Crystal record: TlNaTeBr4Cl2 (C2)

TlNaTeBr4Cl2 was modelled from KNaTeBr6 (P312) by replacing 33.3% of the Br by Cl in an ordered pattern, then replacing K by Tl.

HSE06: hybrid DFT (our DFT code), gave the structure
r2SCAN: meta-GGA DFT (our DFT code), relaxed for itself
PET-OMAD-S+D3(BJ): machine-learned potential, relaxed for itself

Computing times, on virtual CPUs of a shared AMD EPYC server
Method | k-points | One run
HSE06 (our DFT code) | 4×4×4 | 2.2 min on 2 CPUs
r2SCAN (our DFT code) | 4×4×4 | 81 s on 1 CPU
rSCAN (VASP) | 4×4×4 | not given
HSE12 (our DFT code) | 3×3×3 | 68 s on 2 CPUs
PET-OMAD-S+D3(BJ) | n/a | under 1 s on 1 CPU
One run is the wall time to compute the 9-atom cell from scratch, at fixed geometry with those k-points, plus any analysis of its bands, orbitals and charges, which differs between methods. Semilocal runs correct the energies, forces and stresses of HSE12 (our DFT code) for a coarse k-mesh, and a single run's time leaves them out.

Spin-orbit coupling is left out of the properties listed below, though the crystal holds Te and Tl. The formation energy's elemental references include the Br2 molecule.

The crystal is monoclinic, C2 (No. 5), with a = 7.256 Å, b = 12.658 Å, c = 7.131 Å, β = 91.3°. Its sites are Na 2b (0, 0.3267, 1/2); Tl 2a (0, 0.0153, 0); Br 4c (0.151, 0.8124, 0.273), 4c (0.127, 0.5111, 0.274); Cl 4c (0.201, 0.1726, 0.305); Te 2b (0, 0.6659, 1/2).

Band gap (eV): HSE06 gives 2.85, r2SCAN gives 2.29
Formation energy (eV/atom): HSE06 gives −0.911, r2SCAN gives −1.022, PET-OMAD-S+D3(BJ) gives −0.974
Volume per atom (Å³): HSE06 gives 36.38, r2SCAN gives 35.04, PET-OMAD-S+D3(BJ) gives 31.36
Harmonic-mean hole mass (m_e): r2SCAN gives 1.11
Highest TO phonon at Γ (cm⁻¹): HSE06 gives 249, r2SCAN gives 241, PET-OMAD-S+D3(BJ) gives 243

In HSE06 the gap is indirect. HLE16 in the program VASP disagrees on the harmonic-mean hole mass, giving 1.71 m_e.

At 0 K, HSE06 finds no imaginary vibration at the zone centre, though PBEsol in our DFT code finds a vibration that is very soft or unstable.